Relaxed structures: CrRh2Pt

In CrRh2Pt, a fraction x of the Cr atoms was replaced by Mo. Every composition used one cell of 12 atoms with 3 of these sites, and the atoms and the lattice relaxed.

CrRh2Pt (C2/m), spin-polarized, relaxed in r2SCAN (our DFT code):
{"group": "C2/m", "cell": {"a": 5.4, "b": 5.401, "c": 3.815, "beta": 90.01}, "sites": [["Cr", "2a", 0, 0, 0], ["Pt", "2b", 0, 0.5, 0], ["Rh", "4f", 0.25, 0.25, 0.5]]}

Cr2MoRh6Pt3 (C2/m), spin-polarized, relaxed in PBEsol (our DFT code):
{"group": "C2/m", "cell": {"a": 9.286, "b": 5.399, "c": 6.594, "beta": 90.53}, "sites": [["Cr", "4i", 0.1672, 0.5, 0.6721], ["Mo", "2a", 0, 0, 0], ["Pt", "2b", 0, 0.5, 0], ["Pt", "4i", 0.1676, 0, 0.6649], ["Rh", "4e", 0.25, 0.25, 0], ["Rh", "8j", 0.0826, 0.2495, 0.333]]}

Cr2MoRh6Pt3 (C2/m), spin-polarized, relaxed in GAM (VASP):
{"group": "C2/m", "cell": {"a": 9.479, "b": 5.505, "c": 6.724, "beta": 90.49}, "sites": [["Cr", "4i", 0.167, 0.5, 0.6715], ["Mo", "2a", 0, 0, 0], ["Pt", "2b", 0, 0.5, 0], ["Pt", "4i", 0.167, 0, 0.6667], ["Rh", "4e", 0.25, 0.25, 0], ["Rh", "8j", 0.0825, 0.2486, 0.3313]]}

Cr2MoRh6Pt3 (C2/m), spin-polarized, relaxed in HSE06 (our DFT code):
{"group": "C2/m", "cell": {"a": 9.335, "b": 5.432, "c": 6.643, "beta": 90.62}, "sites": [["Cr", "4i", 0.1671, 0.5, 0.6698], ["Mo", "2a", 0, 0, 0], ["Pt", "2b", 0, 0.5, 0], ["Pt", "4i", 0.1673, 0, 0.6666], ["Rh", "4e", 0.25, 0.25, 0], ["Rh", "8j", 0.0822, 0.2473, 0.3298]]}

CrMo2Rh6Pt3 (C2/m), spin-polarized, relaxed in PBEsol (our DFT code):
{"group": "C2/m", "cell": {"a": 9.331, "b": 5.444, "c": 6.627, "beta": 90.79}, "sites": [["Cr", "2a", 0, 0, 0], ["Mo", "4i", 0.1664, 0.5, 0.6643], ["Pt", "2b", 0, 0.5, 0], ["Pt", "4i", 0.1664, 0, 0.6674], ["Rh", "4e", 0.25, 0.25, 0], ["Rh", "8j", 0.0844, 0.2523, 0.3353]]}

MoRh2Pt (Cmmm), relaxed in r2SCAN (our DFT code):
{"group": "Cmmm", "cell": {"a": 5.508, "b": 5.509, "c": 3.805}, "sites": [["Mo", "2a", 0, 0, 0], ["Pt", "2b", 0, 0.5, 0], ["Rh", "4f", 0.25, 0.25, 0.5]]}

MoRh2Pt (started in Cmmm), relaxed in PBEsol (our DFT code):
{"group": "P4/mmm", "cell": {"a": 3.87, "c": 3.793}, "sites": [["Mo", "1a", 0, 0, 0], ["Pt", "1c", 0.5, 0.5, 0], ["Rh", "2e", 0, 0.5, 0.5]]}

MoRh2Pt (Cmmm), relaxed in GAM (VASP):
{"group": "Cmmm", "cell": {"a": 5.555, "b": 5.556, "c": 3.838}, "sites": [["Mo", "2a", 0, 0, 0], ["Pt", "2b", 0, 0.5, 0], ["Rh", "4f", 0.25, 0.25, 0.5]]}

MoRh2Pt (started in Cmmm), relaxed in HSE06 (our DFT code):
{"group": "C2/m", "cell": {"a": 5.491, "b": 5.487, "c": 3.77, "beta": 90.02}, "sites": [["Mo", "2a", 0, 0, 0], ["Pt", "2b", 0, 0.5, 0], ["Rh", "4f", 0.25, 0.25, 0.5]]}
